ScZr2As (Cmcm)

The starting structure is a calculated one from the Alexandria database (agm003622801).

Method
r2SCAN: meta-GGA DFT (our DFT code), gave the structure
HSE06: hybrid DFT (our DFT code), relaxed for itself
PBEsol: plane-wave DFT (our DFT code), relaxed for itself
MACE-MPA-0: machine-learned potential, relaxed for itself

Computing times, on virtual CPUs of a shared AMD EPYC server
Method | k-points | One run
r2SCAN (our DFT code) | 10×10×4 | 1.7 min on 1 CPU
r2SCAN (VASP) | 10×10×4 | not given
PBEsol (our DFT code) | 10×10×4 | 55 s on 1 CPU
r2SCAN+SOC (VASP) | 10×10×4 | not given
r2SCAN+D3(BJ) (our DFT code) | 10×10×4 | 52 s on 1 CPU
OFR2 (VASP) | 10×10×4 | not given
HSE06 (our DFT code) | 8×8×3 | 57 s on 4 CPUs
MACE-MPA-0 | n/a | under 1 s on 1 CPU
One run is the wall time to compute the 8-atom cell from scratch, at fixed geometry with those k-points, plus any analysis of its bands, orbitals and charges, which differs between methods.

HSE06 tends to make a metal's bands too wide and its moments too large, so a GGA is often nearer to measurement. The density of states is a broadened average over interpolated bands, and can be 20% or more from the value at the Fermi level itself.

Structure
The crystal is orthorhombic (Cmcm). Its primitive cell in extended XYZ format, in Å:
8
Lattice="1.8034 -5.3267 0 1.8034 5.3267 0 0 0 8.763" pbc="T T T"
Sc 1.803 -4.634 2.191
Sc 1.803 4.634 6.572
As 1.803 2.862 2.191
As 1.803 -2.862 6.572
Zr 1.803 -1.459 0.361
Zr 1.803 1.459 8.402
Zr 1.803 1.459 4.743
Zr 1.803 -1.459 4.02

Properties
Property | Method and value
Formation energy (eV/atom) | r2SCAN gives −0.810, HSE06 gives −0.831, PBEsol gives −0.758, MACE-MPA-0 gives −0.718
Volume per atom (Å³) | r2SCAN gives 21.04, HSE06 gives 20.88, PBEsol gives 20.30, MACE-MPA-0 gives 21.03
Bulk modulus (GPa) | r2SCAN gives 101, PBEsol gives 104, MACE-MPA-0 gives 93
Density of states at E_F (states/eV per atom) | r2SCAN gives 0.93, HSE06 gives 0.62, PBEsol gives 0.96
Shear modulus (GPa) | r2SCAN gives 53, PBEsol gives 50, MACE-MPA-0 gives 40
Debye temperature from elasticity (K) | r2SCAN gives 359, PBEsol gives 345, MACE-MPA-0 gives 314

It has no band gap in r2SCAN, and the states at the Fermi level are mainly Zr d and Sc d. It has none in HSE06 either.

Stability
At 0 K, PBEsol finds no imaginary vibration at the zone centre.